Relaxed structures: Ba4HfO6

In Ba4HfO6, a fraction x of the Hf atoms was replaced by Zr. Every composition used one cell of 22 atoms with 2 of these sites, and the atoms and the lattice relaxed.

Ba4ZrO6 (R-3c), relaxed in PBEsol (Quantum ESPRESSO):
{"group": "R-3c", "cell": {"a": 10.337, "c": 12.858}, "sites": [["Ba", "6a", 0, 0, 0.25], ["Ba", "18e", 0, 0.3615, 0.75], ["O", "36f", 0.0227, 0.1776, 0.9034], ["Zr", "6b", 0, 0, 0]]}
